Relaxed structures: MgPd

A uniaxial stress strained MgPd along [001]. Positive strain is tensile. The atoms and the rest of the lattice relaxed, so that the only stress is the imposed one.

MgPd (Pm-3m), relaxed in AM05 (SIESTA):
{"group": "Pm-3m", "cell": {"a": 3.156}, "sites": [["Mg", "1a", 0, 0, 0], ["Pd", "1b", 0.5, 0.5, 0.5]]}

MgPd (Pm-3m), +1% uniaxial strain along [001], relaxed in r2SCAN (VASP):
{"group": "P4/mmm", "cell": {"a": 3.134, "c": 3.186}, "sites": [["Mg", "1a", 0, 0, 0], ["Pd", "1d", 0.5, 0.5, 0.5]]}

MgPd (Pm-3m), +1% uniaxial strain along [001], relaxed in PBEsol (VASP):
{"group": "P4/mmm", "cell": {"a": 3.124, "c": 3.177}, "sites": [["Mg", "1a", 0, 0, 0], ["Pd", "1d", 0.5, 0.5, 0.5]]}

MgPd (Pm-3m), +1% uniaxial strain along [001], relaxed in LAK (VASP):
{"group": "P4/mmm", "cell": {"a": 3.186, "c": 3.238}, "sites": [["Mg", "1a", 0, 0, 0], ["Pd", "1d", 0.5, 0.5, 0.5]]}

MgPd (Pm-3m), +1% uniaxial strain along [001], relaxed in AM05 (SIESTA):
{"group": "P4/mmm", "cell": {"a": 3.139, "c": 3.187}, "sites": [["Mg", "1a", 0, 0, 0], ["Pd", "1d", 0.5, 0.5, 0.5]]}

MgPd (Pm-3m), +2% uniaxial strain along [001], relaxed in r2SCAN (VASP):
{"group": "P4/mmm", "cell": {"a": 3.113, "c": 3.218}, "sites": [["Mg", "1a", 0, 0, 0], ["Pd", "1d", 0.5, 0.5, 0.5]]}

MgPd (Pm-3m), +2% uniaxial strain along [001], relaxed in PBEsol (VASP):
{"group": "P4/mmm", "cell": {"a": 3.104, "c": 3.208}, "sites": [["Mg", "1a", 0, 0, 0], ["Pd", "1d", 0.5, 0.5, 0.5]]}

MgPd (Pm-3m), +2% uniaxial strain along [001], relaxed in LAK (VASP):
{"group": "P4/mmm", "cell": {"a": 3.166, "c": 3.27}, "sites": [["Mg", "1a", 0, 0, 0], ["Pd", "1d", 0.5, 0.5, 0.5]]}

MgPd (Pm-3m), +3% uniaxial strain along [001], relaxed in r2SCAN (VASP):
{"group": "P4/mmm", "cell": {"a": 3.098, "c": 3.249}, "sites": [["Mg", "1a", 0, 0, 0], ["Pd", "1d", 0.5, 0.5, 0.5]]}

MgPd (Pm-3m), +3% uniaxial strain along [001], relaxed in PBEsol (VASP):
{"group": "P4/mmm", "cell": {"a": 3.088, "c": 3.24}, "sites": [["Mg", "1a", 0, 0, 0], ["Pd", "1d", 0.5, 0.5, 0.5]]}

MgPd (Pm-3m), +3% uniaxial strain along [001], relaxed in LDA (GPAW):
{"group": "P4/mmm", "cell": {"a": 3.049, "c": 3.198}, "sites": [["Mg", "1a", 0, 0, 0], ["Pd", "1d", 0.5, 0.5, 0.5]]}

MgPd (Pm-3m), +3% uniaxial strain along [001], relaxed in LAK (VASP):
{"group": "P4/mmm", "cell": {"a": 3.151, "c": 3.302}, "sites": [["Mg", "1a", 0, 0, 0], ["Pd", "1d", 0.5, 0.5, 0.5]]}

MgPd (Pm-3m), +3% uniaxial strain along [001], relaxed in AM05 (SIESTA):
{"group": "P4/mmm", "cell": {"a": 3.105, "c": 3.25}, "sites": [["Mg", "1a", 0, 0, 0], ["Pd", "1d", 0.5, 0.5, 0.5]]}

MgPd (Pm-3m), +3% uniaxial strain along [001], other dimensions held, relaxed in r2SCAN (VASP):
{"group": "P4/mmm", "cell": {"a": 3.155, "c": 3.249}, "sites": [["Mg", "1a", 0, 0, 0], ["Pd", "1d", 0.5, 0.5, 0.5]]}

MgPd (Pm-3m), +3% uniaxial strain along [001], other dimensions held, relaxed in PBEsol (VASP):
{"group": "P4/mmm", "cell": {"a": 3.145, "c": 3.24}, "sites": [["Mg", "1a", 0, 0, 0], ["Pd", "1d", 0.5, 0.5, 0.5]]}

MgPd (Pm-3m), +3% uniaxial strain along [001], other dimensions held, relaxed in LAK (VASP):
{"group": "P4/mmm", "cell": {"a": 3.206, "c": 3.302}, "sites": [["Mg", "1a", 0, 0, 0], ["Pd", "1d", 0.5, 0.5, 0.5]]}

MgPd (Pm-3m), +3% uniaxial strain along [001], other dimensions held, relaxed in AM05 (SIESTA):
{"group": "P4/mmm", "cell": {"a": 3.156, "c": 3.25}, "sites": [["Mg", "1a", 0, 0, 0], ["Pd", "1d", 0.5, 0.5, 0.5]]}
